Crystal record: Mg2ZnCdPt2O8 (Imm2)

Mg2ZnCdPt2O8 was derived from MgZnPtO4 (Imma) by replacing 50% of the Zn by Cd in an ordered pattern.

r2SCAN: meta-GGA DFT (our DFT code), gave the structure
HSE06: hybrid DFT (our DFT code), at the r2SCAN geometry
PBEsol: plane-wave DFT (our DFT code), relaxed for itself

Computing times, on virtual CPUs of a shared AMD EPYC server
Method | k-points | One run
r2SCAN (our DFT code) | 6×6×6 | 2 min on 1 CPU
PBEsol (our DFT code) | 6×6×6 | 77 s on 1 CPU
mBEEF (VASP) | 6×6×6 | not given
r2SCAN+D3(BJ)-ATM (our DFT code) | 6×6×6 | 79 s on 1 CPU
TPSSh (VASP) | 4×4×4 | not given
HSE06 (our DFT code) | 4×4×4 | 83 s on 2 CPUs
One run is the wall time to compute the 14-atom cell from scratch, at fixed geometry with those k-points, plus any analysis of its bands, orbitals and charges, which differs between methods.

Spin-orbit coupling is left out of the properties listed below, though the crystal holds Pt.

The crystal is orthorhombic (Imm2). Its primitive cell in extended XYZ format, in Å:
14
Lattice="-3.0085 3.1139 4.3318 3.0085 -3.1139 4.3318 3.0085 3.1139 -4.3318" pbc="T T T"
O 0 3.242 2.058
O 3.009 -0.228 2.344
O 3.009 2.986 -2.274
O 0 0.228 6.675
O 1.34 4.671 0.026
O 1.721 -1.557 4.252
O 1.668 1.557 4.358
O 1.288 1.557 -0.08
Mg 1.491 4.671 2.159
Mg -1.491 4.671 2.159
Cd 3.009 1.557 1.268
Zn 0 1.557 3.042
Pt 0 3.108 0.002
Pt 0 0.006 0.002

At 0 K, r2SCAN finds no imaginary vibration at the zone centre. Its r2SCAN energy of mixing from MgZnPtO4 and MgCdPtO4 in the Imma structure is +13 meV/atom.

Property | Method and value
Band gap (eV) | r2SCAN gives 1.39, HSE06 gives 2.71, PBEsol gives 0.94
Formation energy (eV/atom) | r2SCAN gives −1.577, PBEsol gives −1.442
Volume per atom (Å³) | r2SCAN gives 11.59, PBEsol gives 11.56
Mean static permittivity | r2SCAN gives 9.8
Bulk modulus (GPa) | PBEsol gives 146

In r2SCAN the gap is direct; the valence edge is mainly O p and Pt d.